Relaxed structures: SiGe3O8

Biaxial strain was applied to SiGe3O8 in the (001) plane. Positive strain is tensile. Indices refer to the conventional cell of the ordered crystal (Immm). On the tetragonal axes of the simpler crystal in which Ge and Si aren't told apart, (001) is of the type {110}. The atoms and the rest of the lattice relaxed, so that the only stress is the imposed one.

SiGe3O8 (Immm), relaxed in PBEsol+D3 (SIESTA):
{"group": "Immm", "cell": {"a": 5.713, "b": 6.172, "c": 6.188}, "sites": [["Ge", "2b", 0, 0.5, 0.5], ["Ge", "4f", 0.2498, 0.5, 0], ["O", "4g", 0, 0.2996, 0], ["O", "4h", 0, 0.1964, 0.5], ["O", "8m", 0.237, 0, 0.1889], ["Si", "2a", 0, 0, 0]]}

SiGe3O8 (Immm), -1% biaxial strain in the (001) plane, relaxed in PBE (VASP):
{"group": "Immm", "cell": {"a": 5.653, "b": 6.182, "c": 6.285}, "sites": [["Ge", "2b", 0, 0.5, 0.5], ["Ge", "4f", 0.2499, 0, 0.5], ["O", "4g", 0, 0.3002, 0], ["O", "4h", 0, 0.1961, 0.5], ["O", "8m", 0.2376, 0, 0.1886], ["Si", "2a", 0, 0, 0]]}

SiGe3O8 (Immm), -1% biaxial strain in the (001) plane, relaxed in LDA (GPAW):
{"group": "Immm", "cell": {"a": 5.597, "b": 6.06, "c": 6.159}, "sites": [["Ge", "2b", 0, 0.5, 0.5], ["Ge", "4f", 0.2497, 0.5, 0], ["O", "4g", 0, 0.2989, 0], ["O", "4h", 0, 0.1968, 0.5], ["O", "8m", 0.2386, 0, 0.1904], ["Si", "2a", 0, 0, 0]]}

SiGe3O8 (Immm), -1% biaxial strain in the (001) plane, relaxed in PBEsol+D3 (SIESTA):
{"group": "Immm", "cell": {"a": 5.656, "b": 6.111, "c": 6.206}, "sites": [["Ge", "2b", 0, 0.5, 0.5], ["Ge", "4f", 0.2497, 0.5, 0], ["O", "4g", 0, 0.2989, 0], ["O", "4h", 0, 0.1965, 0.5], ["O", "8m", 0.2372, 0, 0.1893], ["Si", "2a", 0, 0, 0]]}

SiGe3O8 (Immm), -2% biaxial strain in the (001) plane, relaxed in PBE (VASP):
{"group": "Immm", "cell": {"a": 5.596, "b": 6.119, "c": 6.304}, "sites": [["Ge", "2b", 0, 0.5, 0.5], ["Ge", "4f", 0.2499, 0.5, 0], ["O", "4g", 0, 0.2995, 0], ["O", "4h", 0, 0.1963, 0.5], ["O", "8m", 0.2379, 0, 0.1889], ["Si", "2a", 0, 0, 0]]}

SiGe3O8 (Immm), -2% biaxial strain in the (001) plane, relaxed in LDA (GPAW):
{"group": "Immm", "cell": {"a": 5.54, "b": 5.999, "c": 6.18}, "sites": [["Ge", "2b", 0, 0.5, 0.5], ["Ge", "4f", 0.2495, 0.5, 0], ["O", "4g", 0, 0.2981, 0], ["O", "4h", 0, 0.197, 0.5], ["O", "8m", 0.2387, 0, 0.1908], ["Si", "2a", 0, 0, 0]]}

SiGe3O8 (Immm), -2% biaxial strain in the (001) plane, relaxed in PBEsol+D3 (SIESTA):
{"group": "Immm", "cell": {"a": 5.599, "b": 6.049, "c": 6.225}, "sites": [["Ge", "2b", 0, 0.5, 0.5], ["Ge", "4f", 0.2496, 0.5, 0], ["O", "4g", 0, 0.2983, 0], ["O", "4h", 0, 0.1966, 0.5], ["O", "8m", 0.2374, 0, 0.1897], ["Si", "2a", 0, 0, 0]]}

SiGe3O8 (Immm), -3% biaxial strain in the (001) plane, relaxed in PBE (VASP):
{"group": "Immm", "cell": {"a": 5.538, "b": 6.057, "c": 6.324}, "sites": [["Ge", "2b", 0, 0.5, 0.5], ["Ge", "4f", 0.2497, 0.5, 0], ["O", "4g", 0, 0.2987, 0], ["O", "4h", 0, 0.1965, 0.5], ["O", "8m", 0.2381, 0, 0.1893], ["Si", "2a", 0, 0, 0]]}

SiGe3O8 (Immm), -3% biaxial strain in the (001) plane, relaxed in LDA (GPAW):
{"group": "Immm", "cell": {"a": 5.483, "b": 5.938, "c": 6.202}, "sites": [["Ge", "2b", 0, 0.5, 0.5], ["Ge", "4f", 0.2493, 0.5, 0], ["O", "4g", 0, 0.2974, 0], ["O", "4h", 0, 0.1972, 0.5], ["O", "8m", 0.2388, 0, 0.1913], ["Si", "2a", 0, 0, 0]]}

SiGe3O8 (Immm), -3% biaxial strain in the (001) plane, relaxed in PBEsol+D3 (SIESTA):
{"group": "Immm", "cell": {"a": 5.542, "b": 5.987, "c": 6.246}, "sites": [["Ge", "2b", 0, 0.5, 0.5], ["Ge", "4f", 0.2494, 0.5, 0], ["O", "4g", 0, 0.2977, 0], ["O", "4h", 0, 0.1968, 0.5], ["O", "8m", 0.2376, 0, 0.1901], ["Si", "2a", 0, 0, 0]]}

SiGe3O8 (Immm), -3% biaxial strain in the (001) plane, other dimensions held, relaxed in PBE (VASP):
{"group": "Immm", "cell": {"a": 5.538, "b": 6.057, "c": 6.267}, "sites": [["Ge", "2b", 0, 0.5, 0.5], ["Ge", "4f", 0.2498, 0.5, 0], ["O", "4g", 0, 0.2984, 0], ["O", "4h", 0, 0.1969, 0.5], ["O", "8m", 0.238, 0, 0.1899], ["Si", "2a", 0, 0, 0]]}

SiGe3O8 (Immm), -3% biaxial strain in the (001) plane, other dimensions held, relaxed in LDA (GPAW):
{"group": "Immm", "cell": {"a": 5.483, "b": 5.938, "c": 6.143}, "sites": [["Ge", "2b", 0, 0.5, 0.5], ["Ge", "4f", 0.2494, 0.5, 0], ["O", "4g", 0, 0.2971, 0], ["O", "4h", 0, 0.1975, 0.5], ["O", "8m", 0.2387, 0, 0.1917], ["Si", "2a", 0, 0, 0]]}

SiGe3O8 (Immm), -3% biaxial strain in the (001) plane, other dimensions held, relaxed in PBEsol+D3 (SIESTA):
{"group": "Immm", "cell": {"a": 5.542, "b": 5.987, "c": 6.188}, "sites": [["Ge", "2b", 0, 0.5, 0.5], ["Ge", "4f", 0.2494, 0.5, 0], ["O", "4g", 0, 0.2975, 0], ["O", "4h", 0, 0.1971, 0.5], ["O", "8m", 0.2375, 0, 0.1906], ["Si", "2a", 0, 0, 0]]}
